Relaxed structures: RbNa2TaSe4

Hydrostatic pressure was applied to RbNa2TaSe4. The atoms and the lattice relaxed at each pressure.

RbNa2TaSe4 (I-42m), relaxed in r2SCAN (our DFT code):
{"group": "I-42m", "cell": {"a": 7.555, "c": 8.938}, "sites": [["Na", "4d", 0, 0.5, 0.25], ["Rb", "2a", 0, 0, 0], ["Se", "8i", 0.1856, 0.1856, 0.3481], ["Ta", "2b", 0, 0, 0.5]]}

RbNa2TaSe4 (I-42m), relaxed in SCAN+rVV10 (VASP):
{"group": "I-42m", "cell": {"a": 7.478, "c": 8.777}, "sites": [["Na", "4d", 0, 0.5, 0.25], ["Rb", "2a", 0, 0, 0], ["Se", "8i", 0.1871, 0.1871, 0.3465], ["Ta", "2b", 0, 0, 0.5]]}

RbNa2TaSe4 (I-42m), at 2 GPa, relaxed in r2SCAN (our DFT code):
{"group": "I-42m", "cell": {"a": 7.419, "c": 8.489}, "sites": [["Na", "4d", 0, 0.5, 0.25], ["Rb", "2a", 0, 0, 0], ["Se", "8i", 0.1898, 0.1898, 0.3437], ["Ta", "2b", 0, 0, 0.5]]}

RbNa2TaSe4 (I-42m), at 2 GPa, relaxed in PBEsol (our DFT code):
{"group": "I-42m", "cell": {"a": 7.388, "c": 8.305}, "sites": [["Na", "4d", 0, 0.5, 0.25], ["Rb", "2a", 0, 0, 0], ["Se", "8i", 0.1906, 0.1906, 0.3412], ["Ta", "2b", 0, 0, 0.5]]}

RbNa2TaSe4 (I-42m), at 2 GPa, relaxed in SCAN+rVV10 (VASP):
{"group": "I-42m", "cell": {"a": 7.366, "c": 8.379}, "sites": [["Na", "4d", 0, 0.5, 0.25], ["Rb", "2a", 0, 0, 0], ["Se", "8i", 0.1908, 0.1908, 0.3429], ["Ta", "2b", 0, 0, 0.5]]}

RbNa2TaSe4 (I-42m), at 4 GPa, relaxed in r2SCAN (our DFT code):
{"group": "I-42m", "cell": {"a": 7.317, "c": 8.191}, "sites": [["Na", "4d", 0, 0.5, 0.25], ["Rb", "2a", 0, 0, 0], ["Se", "8i", 0.1932, 0.1932, 0.3413], ["Ta", "2b", 0, 0, 0.5]]}

RbNa2TaSe4 (I-42m), at 4 GPa, relaxed in PBEsol (our DFT code):
{"group": "I-42m", "cell": {"a": 7.283, "c": 8.007}, "sites": [["Na", "4d", 0, 0.5, 0.25], ["Rb", "2a", 0, 0, 0], ["Se", "8i", 0.1945, 0.1945, 0.3391], ["Ta", "2b", 0, 0, 0.5]]}

RbNa2TaSe4 (I-42m), at 4 GPa, relaxed in SCAN+rVV10 (VASP):
{"group": "I-42m", "cell": {"a": 7.273, "c": 8.115}, "sites": [["Na", "4d", 0, 0.5, 0.25], ["Rb", "2a", 0, 0, 0], ["Se", "8i", 0.194, 0.194, 0.341], ["Ta", "2b", 0, 0, 0.5]]}

RbNa2TaSe4 (I-42m), at 4 GPa, relaxed in optB88-vdW (CP2K):
{"group": "I-42m", "cell": {"a": 7.357, "c": 8.12}, "sites": [["Na", "4d", 0, 0.5, 0.25], ["Rb", "2a", 0, 0, 0], ["Se", "8i", 0.1948, 0.1948, 0.3407], ["Ta", "2b", 0, 0, 0.5]]}

RbNa2TaSe4 (I-42m), at 8 GPa, relaxed in r2SCAN (our DFT code):
{"group": "I-42m", "cell": {"a": 7.169, "c": 7.773}, "sites": [["Na", "4d", 0, 0.5, 0.25], ["Rb", "2a", 0, 0, 0], ["Se", "8i", 0.1987, 0.1987, 0.339], ["Ta", "2b", 0, 0, 0.5]]}

RbNa2TaSe4 (I-42m), at 8 GPa, relaxed in PBEsol (our DFT code):
{"group": "I-42m", "cell": {"a": 7.134, "c": 7.585}, "sites": [["Na", "4d", 0, 0.5, 0.25], ["Rb", "2a", 0, 0, 0], ["Se", "8i", 0.2006, 0.2006, 0.3373], ["Ta", "2b", 0, 0, 0.5]]}

RbNa2TaSe4 (I-42m), at 8 GPa, relaxed in SCAN+rVV10 (VASP):
{"group": "I-42m", "cell": {"a": 7.137, "c": 7.702}, "sites": [["Na", "4d", 0, 0.5, 0.25], ["Rb", "2a", 0, 0, 0], ["Se", "8i", 0.1994, 0.1994, 0.3391], ["Ta", "2b", 0, 0, 0.5]]}

RbNa2TaSe4 (I-42m), at 8 GPa, relaxed in r2SCAN+D3(BJ) (our DFT code):
{"group": "I-42m", "cell": {"a": 7.138, "c": 7.686}, "sites": [["Na", "4d", 0, 0.5, 0.25], ["Rb", "2a", 0, 0, 0], ["Se", "8i", 0.2, 0.2, 0.3387], ["Ta", "2b", 0, 0, 0.5]]}

RbNa2TaSe4 (I-42m), at 8 GPa, relaxed in optB88-vdW (CP2K):
{"group": "I-42m", "cell": {"a": 7.209, "c": 7.709}, "sites": [["Na", "4d", 0, 0.5, 0.25], ["Rb", "2a", 0, 0, 0], ["Se", "8i", 0.2004, 0.2004, 0.3389], ["Ta", "2b", 0, 0, 0.5]]}
